Relaxed structures: K2LaRuO6

In K2LaRuO6, every La atom was replaced by Sc or Y. Each began in the structure of K2LaRuO6, and the atoms and the lattice relaxed within its symmetry.

K2LaRuO6 (Fm-3m), relaxed in LDA (Quantum ESPRESSO):
{"group": "Fm-3m", "cell": {"a": 8.371}, "sites": [["K", "8c", 0.25, 0.25, 0.25], ["La", "4a", 0, 0, 0], ["O", "24e", 0, 0, 0.2779], ["Ru", "4b", 0, 0, 0.5]]}

K2ScRuO6 (Fm-3m), relaxed in SG4 (VASP):
{"group": "Fm-3m", "cell": {"a": 7.942}, "sites": [["K", "8c", 0.25, 0.25, 0.25], ["O", "24e", 0, 0, 0.2634], ["Ru", "4b", 0, 0, 0.5], ["Sc", "4a", 0, 0, 0]]}

K2YRuO6 (Fm-3m), relaxed in PBEsol (VASP):
{"group": "Fm-3m", "cell": {"a": 8.187}, "sites": [["K", "8c", 0.25, 0.25, 0.25], ["O", "24e", 0, 0, 0.2709], ["Ru", "4b", 0, 0, 0.5], ["Y", "4a", 0, 0, 0]]}

K2YRuO6 (Fm-3m), relaxed in SG4 (VASP):
{"group": "Fm-3m", "cell": {"a": 8.194}, "sites": [["K", "8c", 0.25, 0.25, 0.25], ["O", "24e", 0, 0, 0.2711], ["Ru", "4b", 0, 0, 0.5], ["Y", "4a", 0, 0, 0]]}

K2YRuO6 (Fm-3m), relaxed in LDA (Quantum ESPRESSO):
{"group": "Fm-3m", "cell": {"a": 8.101}, "sites": [["K", "8c", 0.25, 0.25, 0.25], ["O", "24e", 0, 0, 0.2705], ["Ru", "4b", 0, 0, 0.5], ["Y", "4a", 0, 0, 0]]}

K2ScRuO6 (Fm-3m), held on the lattice of K2LaRuO6, relaxed in r2SCAN (VASP):
{"group": "Fm-3m", "cell": {"a": 8.489}, "sites": [["K", "8c", 0.25, 0.25, 0.25], ["O", "24e", 0, 0, 0.2703], ["Ru", "4b", 0, 0, 0.5], ["Sc", "4a", 0, 0, 0]]}

K2ScRuO6 (Fm-3m), held on the lattice of K2LaRuO6, relaxed in PBEsol (VASP):
{"group": "Fm-3m", "cell": {"a": 8.45}, "sites": [["K", "8c", 0.25, 0.25, 0.25], ["O", "24e", 0, 0, 0.2698], ["Ru", "4b", 0, 0, 0.5], ["Sc", "4a", 0, 0, 0]]}

K2ScRuO6 (Fm-3m), held on the lattice of K2LaRuO6, relaxed in SG4 (VASP):
{"group": "Fm-3m", "cell": {"a": 8.457}, "sites": [["K", "8c", 0.25, 0.25, 0.25], ["O", "24e", 0, 0, 0.27], ["Ru", "4b", 0, 0, 0.5], ["Sc", "4a", 0, 0, 0]]}

K2ScRuO6 (Fm-3m), held on the lattice of K2LaRuO6, relaxed in LDA (Quantum ESPRESSO):
{"group": "Fm-3m", "cell": {"a": 8.372}, "sites": [["K", "8c", 0.25, 0.25, 0.25], ["O", "24e", 0, 0, 0.2692], ["Ru", "4b", 0, 0, 0.5], ["Sc", "4a", 0, 0, 0]]}
